Relaxed structures: Ge3Si3N8

Biaxial strain was applied to Ge3Si3N8 in the (11-20) plane. Positive strain is tensile. The atoms and the rest of the lattice relaxed, so that the only stress is the imposed one.

Ge3Si3N8 (P-6), +0.8% biaxial strain in the (11-20) plane, relaxed in PBE (GPAW):
{"group": "Pm", "cell": {"a": 7.865, "b": 3.05, "c": 7.951, "beta": 119.64}, "sites": [["Ge", "1a", 0.1694, 0, 0.7731], ["Ge", "1a", 0.2307, 0, 0.4016], ["Ge", "1a", 0.6032, 0, 0.8305], ["N", "1a", 0.3342, 0, 0.6683], ["N", "1a", 0.3444, 0, 0.0417], ["N", "1a", 0.693, 0, 0.6507], ["N", "1a", 0.9589, 0, 0.3042], ["N", "1b", 0.016, 0.5, 0.7032], ["N", "1b", 0.2981, 0.5, 0.3161], ["N", "1b", 0.6661, 0.5, 0.332], ["N", "1b", 0.6885, 0.5, 0.983], ["Si", "1b", 0.4122, 0.5, 0.1753], ["Si", "1b", 0.7601, 0.5, 0.5837], ["Si", "1b", 0.8252, 0.5, 0.2366]]}

Ge3Si3N8 (P-6), +1.6% biaxial strain in the (11-20) plane, relaxed in PBE (GPAW):
{"group": "Pm", "cell": {"a": 7.816, "b": 3.074, "c": 7.987, "beta": 119.28}, "sites": [["Ge", "1a", 0.1692, 0, 0.7751], ["Ge", "1a", 0.2322, 0, 0.4045], ["Ge", "1a", 0.605, 0, 0.8305], ["N", "1a", 0.3348, 0, 0.6698], ["N", "1a", 0.3421, 0, 0.0429], ["N", "1a", 0.6921, 0, 0.6481], ["N", "1a", 0.9585, 0, 0.3022], ["N", "1b", 0.016, 0.5, 0.7035], ["N", "1b", 0.2994, 0.5, 0.3195], ["N", "1b", 0.6656, 0.5, 0.3306], ["N", "1b", 0.6898, 0.5, 0.9819], ["Si", "1b", 0.4108, 0.5, 0.1757], ["Si", "1b", 0.759, 0.5, 0.5812], ["Si", "1b", 0.8254, 0.5, 0.2344]]}

Ge3Si3N8 (P-6), +2.4% biaxial strain in the (11-20) plane, relaxed in PBE (GPAW):
{"group": "Pm", "cell": {"a": 7.767, "b": 3.099, "c": 8.022, "beta": 118.93}, "sites": [["Ge", "1a", 0.1689, 0, 0.7771], ["Ge", "1a", 0.2337, 0, 0.4072], ["Ge", "1a", 0.6066, 0, 0.8304], ["N", "1a", 0.3354, 0, 0.6712], ["N", "1a", 0.3401, 0, 0.0441], ["N", "1a", 0.6912, 0, 0.6456], ["N", "1a", 0.958, 0, 0.3001], ["N", "1b", 0.0161, 0.5, 0.704], ["N", "1b", 0.3006, 0.5, 0.3226], ["N", "1b", 0.6653, 0.5, 0.3294], ["N", "1b", 0.691, 0.5, 0.9808], ["Si", "1b", 0.4096, 0.5, 0.1762], ["Si", "1b", 0.758, 0.5, 0.579], ["Si", "1b", 0.8256, 0.5, 0.2323]]}

Ge3Si3N8 (P-6), +2.4% biaxial strain in the (11-20) plane, other dimensions held, relaxed in PBE (GPAW):
{"group": "Pm", "cell": {"a": 7.917, "b": 3.099, "c": 8.06, "beta": 119.42}, "sites": [["Ge", "1b", 0.1737, 0.5, 0.4031], ["Ge", "1b", 0.2245, 0.5, 0.8285], ["Ge", "1b", 0.6047, 0.5, 0.7761], ["N", "1a", 0.0213, 0, 0.3203], ["N", "1a", 0.2936, 0, 0.9803], ["N", "1a", 0.6656, 0, 0.3314], ["N", "1a", 0.6849, 0, 0.7032], ["N", "1b", 0.3344, 0.5, 0.669], ["N", "1b", 0.3433, 0.5, 0.2996], ["N", "1b", 0.7025, 0.5, 0.0447], ["N", "1b", 0.9544, 0.5, 0.6504], ["Si", "1a", 0.4099, 0, 0.2327], ["Si", "1a", 0.7667, 0, 0.1779], ["Si", "1a", 0.8205, 0, 0.5828]]}
